Relaxed structures: PbSi5C6

Films of PbSi5C6 with (10-10) faces were cut to different thicknesses. Each has the bulk's composition, and bare surfaces. Indices refer to the conventional cell of the ordered crystal (P31m). The in-plane lattice was held at the bulk's, and all atoms relaxed.

The (10-10) surface of PbSi5C6 (P31m), 4.8 Å film, relaxed in PBE (Quantum ESPRESSO):
12
Lattice="5.2428 0 0 0 5.5275 0 0 0 16.6659" pbc="T T F"
C 1.822 1.711 6.46
C 4.463 0.009 6.821
Si 2.707 0.225 6.892
Si 0.122 1.565 6.909
Pb 2.62 2.806 8.333
C 4.865 2.76 8.333
Si 5.202 4.651 8.333
C 1.851 4.873 8.333
C 4.463 0.009 9.845
Si 2.707 0.225 9.774
Si 0.122 1.565 9.757
C 1.822 1.711 10.206

The (10-10) surface of PbSi5C6 (P31m), 9.6 Å film, relaxed in PBE (Quantum ESPRESSO):
24
Lattice="5.2428 0 0 0 5.5275 0 0 0 21.4553" pbc="T T F"
C 1.815 1.7 6.415
C 4.449 0.057 6.927
Si 2.691 0.23 6.93
Si 0.14 1.589 6.964
Pb 2.637 2.789 8.22
C 4.88 2.769 8.343
Si 5.229 4.652 8.344
C 1.868 4.859 8.312
Si 2.604 5.521 9.947
Si 0.01 1.787 9.993
C 4.54 5.503 9.959
C 1.904 1.71 10.13
C 1.904 4.474 11.325
C 4.54 2.739 11.497
Si 2.604 2.757 11.508
Si 0.01 4.551 11.463
C 4.88 0.005 13.112
Si 5.229 1.888 13.111
C 1.868 2.095 13.144
Pb 2.637 0.025 13.235
C 4.449 2.821 14.528
Si 2.691 2.994 14.525
Si 0.14 4.353 14.491
C 1.815 4.463 15.041

The (10-10) surface of PbSi5C6 (P31m), 14.4 Å film, relaxed in PBE (Quantum ESPRESSO):
36
Lattice="5.2428 0 0 0 5.5275 0 0 0 26.2448" pbc="T T F"
C 1.809 1.711 6.415
C 4.445 0.068 6.933
Si 2.687 0.239 6.921
Si 0.139 1.597 6.977
Pb 2.636 2.795 8.22
C 1.865 4.862 8.296
C 4.878 2.776 8.362
Si 5.227 4.661 8.351
Si 2.607 5.526 9.922
Si 0.013 1.792 10.013
C 4.541 5.507 9.968
C 1.908 1.711 10.123
C 1.9 4.461 11.28
Si 2.602 2.75 11.509
C 4.542 2.75 11.536
Si 0.01 4.561 11.484
Si 0.014 1.887 13.122
C 1.905 2.106 13.122
Pb 2.634 5.514 13.122
C 4.894 5.511 13.122
Si 2.602 2.75 14.736
C 4.542 2.75 14.709
Si 0.01 4.561 14.761
C 1.9 4.461 14.965
C 1.908 1.711 16.122
Si 0.013 1.792 16.232
Si 2.607 5.526 16.323
C 4.541 5.507 16.277
C 4.878 2.776 17.882
Si 5.227 4.661 17.894
C 1.865 4.862 17.949
Pb 2.636 2.795 18.024
C 4.445 0.068 19.312
Si 2.687 0.239 19.324
Si 0.139 1.597 19.268
C 1.809 1.711 19.83
